Relaxed structures: BaSnS3

Films of BaSnS3 with (001) faces were cut to different thicknesses. Each has the bulk's composition, and bare surfaces. The in-plane lattice was held at the bulk's, and all atoms relaxed.

The (001) surface of BaSnS3 (Pnma), 7.3 Å film, relaxed in HSE06:
10
Lattice="8.5941 0 0 0 3.9402 0 0 0 19.1296" pbc="T T F"
S 6.032 0.985 6.569
Ba 3.872 2.955 7.322
S 0.299 2.955 8.117
Sn 7.244 0.985 8.65
S 2.796 0.985 9.452
S 5.798 2.955 9.678
Sn 1.351 2.955 10.48
S 8.295 0.985 11.013
Ba 4.722 0.985 11.808
S 2.562 2.955 12.561

The (001) surface of BaSnS3 (Pnma), 7.3 Å film, relaxed in PBEsol:
10
Lattice="8.3936 0 0 0 3.9267 0 0 0 19.1296" pbc="T T F"
S 5.822 0.982 6.538
Ba 3.689 2.945 7.3
S 0.321 2.945 8.102
Sn 7.044 0.982 8.623
S 2.79 0.982 9.483
S 5.604 2.945 9.647
Sn 1.349 2.945 10.507
S 8.072 0.982 11.028
Ba 4.705 0.982 11.83
S 2.572 2.945 12.592

The (001) surface of BaSnS3 (Pnma), 7.3 Å film, relaxed in r2SCAN:
10
Lattice="8.6031 0 0 0 3.9538 0 0 0 19.1296" pbc="T T F"
S 6.024 0.988 6.553
Ba 3.85 2.965 7.298
S 0.302 2.965 8.102
Sn 7.241 0.988 8.642
S 2.811 0.988 9.462
S 5.792 2.965 9.668
Sn 1.362 2.965 10.488
S 8.301 0.988 11.028
Ba 4.753 0.988 11.832
S 2.58 2.965 12.576

The (001) surface of BaSnS3 (Pnma), 7.3 Å film, relaxed in r2SCAN+D3(BJ):
10
Lattice="8.5385 0 0 0 3.9311 0 0 0 19.1296" pbc="T T F"
S 5.965 0.983 6.543
Ba 3.786 2.948 7.283
S 0.308 2.948 8.1
Sn 7.178 0.983 8.632
S 2.807 0.983 9.479
S 5.732 2.948 9.65
Sn 1.36 2.948 10.498
S 8.231 0.983 11.03
Ba 4.752 0.983 11.847
S 2.574 2.948 12.587

The (001) surface of BaSnS3 (Pnma), 14.5 Å film, relaxed in HSE06:
20
Lattice="8.5941 0 0 0 3.9402 0 0 0 26.3814" pbc="T T F"
S 5.981 0.985 6.526
Ba 3.839 2.955 7.322
S 0.279 2.955 8.043
Sn 7.171 0.985 8.618
S 2.883 0.985 9.54
S 5.8 2.955 9.664
Sn 1.359 2.955 10.364
S 8.335 0.985 10.952
Ba 4.906 0.985 12.092
S 2.417 2.955 12.572
S 6.714 2.955 13.81
Ba 0.609 0.985 14.29
S 4.038 0.985 15.429
Sn 5.656 2.955 16.018
S 1.503 2.955 16.717
S 7.181 0.985 16.841
Sn 2.874 0.985 17.763
S 4.576 2.955 18.339
Ba 8.136 2.955 19.06
S 1.684 0.985 19.856

The (001) surface of BaSnS3 (Pnma), 14.5 Å film, relaxed in PBEsol:
20
Lattice="8.3936 0 0 0 3.9267 0 0 0 26.3814" pbc="T T F"
S 5.777 0.982 6.52
Ba 3.66 2.945 7.321
S 0.295 2.945 8.052
Sn 6.972 0.982 8.618
S 2.883 0.982 9.581
S 5.602 2.945 9.667
Sn 1.354 2.945 10.411
S 8.117 0.982 11.004
Ba 4.863 0.982 12.105
S 2.445 2.945 12.618
S 6.641 2.945 13.763
Ba 0.666 0.982 14.277
S 3.92 0.982 15.377
Sn 5.551 2.945 15.97
S 1.406 2.945 16.715
S 7.08 0.982 16.801
Sn 2.775 0.982 17.763
S 4.492 2.945 18.33
Ba 7.856 2.945 19.061
S 1.58 0.982 19.862

The (001) surface of BaSnS3 (Pnma), 14.5 Å film, relaxed in r2SCAN:
20
Lattice="8.6031 0 0 0 3.9538 0 0 0 26.3814" pbc="T T F"
S 5.977 0.988 6.502
Ba 3.82 2.965 7.289
S 0.283 2.965 8.022
Sn 7.172 0.988 8.602
S 2.894 0.988 9.531
S 5.794 2.965 9.649
Sn 1.367 2.965 10.365
S 8.34 0.988 10.961
Ba 4.93 0.988 12.091
S 2.44 2.965 12.578
S 6.741 2.965 13.803
Ba 0.628 0.988 14.291
S 4.038 0.988 15.42
Sn 5.669 2.965 16.016
S 1.492 2.965 16.733
S 7.195 0.988 16.85
Sn 2.87 0.988 17.78
S 4.585 2.965 18.359
Ba 8.122 2.965 19.093
S 1.676 0.988 19.879

The (001) surface of BaSnS3 (Pnma), 14.5 Å film, relaxed in r2SCAN+D3(BJ):
20
Lattice="8.5385 0 0 0 3.9311 0 0 0 26.3814" pbc="T T F"
S 5.924 0.983 6.51
Ba 3.762 2.948 7.293
S 0.288 2.948 8.036
Sn 7.112 0.983 8.61
S 2.883 0.983 9.553
S 5.738 2.948 9.653
Sn 1.361 2.948 10.388
S 8.27 0.983 10.981
Ba 4.912 0.983 12.096
S 2.442 2.948 12.592
S 6.711 2.948 13.789
Ba 0.643 0.983 14.285
S 4 0.983 15.4
Sn 5.631 2.948 15.993
S 1.469 2.948 16.728
S 7.153 0.983 16.828
Sn 2.843 0.983 17.772
S 4.558 2.948 18.345
Ba 8.031 2.948 19.088
S 1.654 0.983 19.872

The (001) surface of BaSnS3 (Pnma), 21.8 Å film, relaxed in HSE06:
30
Lattice="8.5941 0 0 0 3.9402 0 0 0 33.6332" pbc="T T F"
S 5.987 0.985 6.502
Ba 3.845 2.955 7.301
S 0.287 2.955 8.02
Sn 7.179 0.985 8.593
S 2.892 0.985 9.519
S 5.809 2.955 9.64
Sn 1.366 2.955 10.343
S 8.344 0.985 10.93
Ba 4.916 0.985 12.066
S 2.426 2.955 12.549
S 6.746 2.955 13.775
Ba 0.621 0.985 14.273
S 4.069 0.985 15.366
Sn 5.733 2.955 16
S 1.405 2.955 16.776
S 7.189 0.985 16.857
Sn 2.861 0.985 17.633
S 4.525 2.955 18.267
Ba 7.973 2.955 19.36
S 1.848 0.985 19.858
S 6.168 0.985 21.084
Ba 3.678 2.955 21.567
S 0.25 2.955 22.703
Sn 7.228 0.985 23.291
S 2.785 0.985 23.993
S 5.703 2.955 24.114
Sn 1.415 2.955 25.04
S 8.307 0.985 25.614
Ba 4.749 0.985 26.333
S 2.607 2.955 27.131

The (001) surface of BaSnS3 (Pnma), 21.8 Å film, relaxed in PBEsol:
30
Lattice="8.3936 0 0 0 3.9267 0 0 0 33.6332" pbc="T T F"
S 5.78 0.982 6.521
Ba 3.664 2.945 7.321
S 0.3 2.945 8.05
Sn 6.978 0.982 8.618
S 2.888 0.982 9.581
S 5.607 2.945 9.666
Sn 1.358 2.945 10.41
S 8.122 0.982 11.002
Ba 4.871 0.982 12.103
S 2.449 2.945 12.616
S 6.671 2.945 13.751
Ba 0.68 0.982 14.286
S 3.959 0.982 15.337
Sn 5.628 2.945 15.976
S 7.092 0.982 16.845
S 1.302 2.945 16.788
Sn 2.766 0.982 17.657
S 4.435 2.945 18.296
Ba 7.714 2.945 19.348
S 1.723 0.982 19.883
S 5.944 0.982 21.017
Ba 3.523 2.945 21.53
S 0.272 2.945 22.631
Sn 7.036 0.982 23.223
S 2.786 0.982 23.967
S 5.506 2.945 24.052
Sn 1.416 2.945 25.015
S 8.094 0.982 25.583
Ba 4.729 0.982 26.312
S 2.613 2.945 27.112

The (001) surface of BaSnS3 (Pnma), 21.8 Å film, relaxed in r2SCAN:
30
Lattice="8.6031 0 0 0 3.9538 0 0 0 33.6332" pbc="T T F"
S 5.984 0.988 6.469
Ba 3.826 2.965 7.257
S 0.291 2.965 7.989
Sn 7.18 0.988 8.568
S 2.901 0.988 9.499
S 5.801 2.965 9.615
Sn 1.373 2.965 10.333
S 8.347 0.988 10.929
Ba 4.939 0.988 12.055
S 2.448 2.965 12.546
S 6.771 2.965 13.759
Ba 0.641 0.988 14.266
S 4.067 0.988 15.35
Sn 5.743 2.965 15.989
S 1.399 2.965 16.776
S 7.204 0.988 16.857
Sn 2.86 0.988 17.644
S 4.536 2.965 18.283
Ba 7.962 2.965 19.367
S 1.832 0.988 19.874
S 6.156 0.988 21.088
Ba 3.664 2.965 21.578
S 0.256 2.965 22.705
Sn 7.23 0.988 23.3
S 2.802 0.988 24.018
S 5.702 2.965 24.134
Sn 1.424 2.965 25.065
S 8.312 0.988 25.644
Ba 4.777 0.988 26.377
S 2.619 2.965 27.164

The (001) surface of BaSnS3 (Pnma), 21.8 Å film, relaxed in r2SCAN+D3(BJ):
30
Lattice="8.5385 0 0 0 3.9311 0 0 0 33.6332" pbc="T T F"
S 5.931 0.983 6.498
Ba 3.769 2.948 7.283
S 0.297 2.948 8.026
Sn 7.12 0.983 8.596
S 2.891 0.983 9.542
S 5.747 2.948 9.641
Sn 1.369 2.948 10.38
S 8.279 0.983 10.974
Ba 4.922 0.983 12.08
S 2.452 2.948 12.581
S 6.739 2.948 13.765
Ba 0.654 0.983 14.279
S 4.03 0.983 15.348
Sn 5.702 2.948 15.985
S 1.381 2.948 16.778
S 7.157 0.983 16.855
Sn 2.836 0.983 17.648
S 4.508 2.948 18.285
Ba 7.884 2.948 19.354
S 1.8 0.983 19.868
S 6.086 0.983 21.052
Ba 3.616 2.948 21.553
S 0.259 2.948 22.659
Sn 7.17 0.983 23.254
S 2.792 0.983 23.992
S 5.648 2.948 24.091
Sn 1.418 2.948 25.037
S 8.242 0.983 25.607
Ba 4.77 0.983 26.351
S 2.608 2.948 27.135
